Relaxed structures: LaSb2

Films of LaSb2 with (110) faces were cut to different thicknesses. Each has the bulk's composition, and bare surfaces. The in-plane lattice was held at the bulk's, and all atoms relaxed.

LaSb2 (Cmce), relaxed in PBE:
{"group": "Cmce", "cell": {"a": 6.404, "b": 6.272, "c": 18.554}, "sites": [["La", "8f", 0, 0.134, 0.3901], ["Sb", "8e", 0.25, 0.1312, 0.75], ["Sb", "8f", 0, 0.1295, 0.0634]]}

The (110) surface of LaSb2 (Cmce), 4.5 Å film, relaxed in PBE:
12
Lattice="18.5543 0 0 0 4.4817 0 0 0 16.4412" pbc="T T F"
Sb 18.531 4.412 5.807
La 1.978 2.171 7.246
Sb 4.701 4.412 7.219
La 16.575 2.171 7.307
Sb 13.857 4.411 7.297
Sb 9.298 2.171 7.769
Sb 0.021 4.412 8.672
Sb 4.58 2.171 9.144
La 7.298 4.412 9.135
Sb 13.978 2.171 9.222
La 11.255 4.412 9.196
Sb 9.254 2.171 10.634

The (110) surface of LaSb2 (Cmce), 6.7 Å film, relaxed in PBE:
18
Lattice="18.5543 0 0 0 4.4817 0 0 0 18.6816" pbc="T T F"
Sb 5.212 4.388 6.219
Sb 7.202 2.148 6.302
La 2.937 2.147 6.63
Sb 14.34 4.388 7.452
Sb 0.898 4.388 7.709
Sb 9.704 2.147 7.967
La 17.037 2.147 8.295
La 7.077 4.388 9.019
Sb 14.001 2.147 9.286
Sb 4.554 2.147 9.395
La 11.477 4.388 9.663
La 1.518 2.148 10.387
Sb 8.851 2.147 10.714
Sb 17.656 4.388 10.973
Sb 4.214 4.388 11.23
La 15.618 2.147 12.051
Sb 11.353 2.147 12.38
Sb 13.343 4.388 12.463

The (110) surface of LaSb2 (Cmce), 9.0 Å film, relaxed in PBE:
24
Lattice="18.5543 0 0 0 4.4817 0 0 0 20.922" pbc="T T F"
Sb 4.769 3.944 6.585
La 2.475 1.678 6.816
Sb 8.877 0.939 6.952
Sb 10.748 3.093 7.288
Sb 13.629 0.983 7.614
La 16.088 3.178 7.76
Sb 0.847 3.916 8.509
Sb 4.722 1.181 8.935
La 7.276 3.331 8.857
Sb 17.102 0.867 9.738
La 11.116 0.659 9.9
Sb 13.679 2.879 9.864
La 1.838 1.348 11.022
Sb 4.401 3.61 11.058
Sb 7.825 1.141 11.184
Sb 13.999 0.826 11.987
La 16.553 3.158 12.065
Sb 10.124 2.573 12.413
La 6.811 3.31 13.162
Sb 4.352 1.024 13.308
Sb 1.47 3.396 13.633
Sb 18.154 1.068 13.97
La 11.752 0.329 14.106
Sb 14.046 2.545 14.337
